Relaxed structures: Sr2RuTiO6

Biaxial strain was applied to Sr2RuTiO6 in the (001) plane. Positive strain is tensile. The atoms and the rest of the lattice relaxed, so that the only stress is the imposed one.

Sr2RuTiO6 (P4/mmm), -0.8% biaxial strain in the (001) plane, spin-polarized, relaxed in PBE (VASP):
{"group": "P4/mmm", "cell": {"a": 3.9, "c": 7.988}, "sites": [["O", "2e", 0, 0.5, 0.5], ["O", "2f", 0, 0.5, 0], ["O", "2g", 0, 0, 0.246], ["Ru", "1b", 0, 0, 0.5], ["Sr", "2h", 0.5, 0.5, 0.2453], ["Ti", "1a", 0, 0, 0]]}

Sr2RuTiO6 (P4/mmm), +0.8% biaxial strain in the (001) plane, spin-polarized, relaxed in PBE (VASP):
{"group": "P4/mmm", "cell": {"a": 3.963, "c": 7.908}, "sites": [["O", "2e", 0, 0.5, 0.5], ["O", "2f", 0, 0.5, 0], ["O", "2g", 0, 0, 0.2458], ["Ru", "1b", 0, 0, 0.5], ["Sr", "2h", 0.5, 0.5, 0.2451], ["Ti", "1a", 0, 0, 0]]}

Sr2RuTiO6 (P4/mmm), +1.6% biaxial strain in the (001) plane, spin-polarized, relaxed in PBE (VASP):
{"group": "P4/mmm", "cell": {"a": 3.994, "c": 7.871}, "sites": [["O", "2e", 0, 0.5, 0.5], ["O", "2f", 0, 0.5, 0], ["O", "2g", 0, 0, 0.2458], ["Ru", "1b", 0, 0, 0.5], ["Sr", "2h", 0.5, 0.5, 0.2451], ["Ti", "1a", 0, 0, 0]]}

Sr2RuTiO6 (P4/mmm), +1.6% biaxial strain in the (001) plane, other dimensions held, spin-polarized, relaxed in PBE (VASP):
{"group": "P4/mmm", "cell": {"a": 3.994, "c": 7.948}, "sites": [["O", "2e", 0, 0.5, 0.5], ["O", "2f", 0, 0.5, 0], ["O", "2g", 0, 0, 0.2457], ["Ru", "1b", 0, 0, 0.5], ["Sr", "2h", 0.5, 0.5, 0.2449], ["Ti", "1a", 0, 0, 0]]}
